Relaxed structures: ScPb2TaO6

In ScPb2TaO6, every Sc atom was replaced by Fe or Bi. Each began in the structure of ScPb2TaO6, and the atoms and the lattice relaxed within its symmetry.

BiPb2TaO6 (Fm-3m), unstable to distortion according to a learned potential, relaxed in PBEsol (VASP):
{"group": "Fm-3m", "cell": {"a": 8.502}, "sites": [["Bi", "4a", 0, 0, 0], ["O", "24e", 0, 0, 0.2678], ["Pb", "8c", 0.25, 0.25, 0.25], ["Ta", "4b", 0, 0, 0.5]]}

FePb2TaO6 (Fm-3m), held on the lattice of ScPb2TaO6, spin-polarized, relaxed in PBEsol (VASP):
{"group": "Fm-3m", "cell": {"a": 8.109}, "sites": [["Fe", "4a", 0, 0, 0], ["O", "24e", 0, 0, 0.2528], ["Pb", "8c", 0.25, 0.25, 0.25], ["Ta", "4b", 0, 0, 0.5]]}
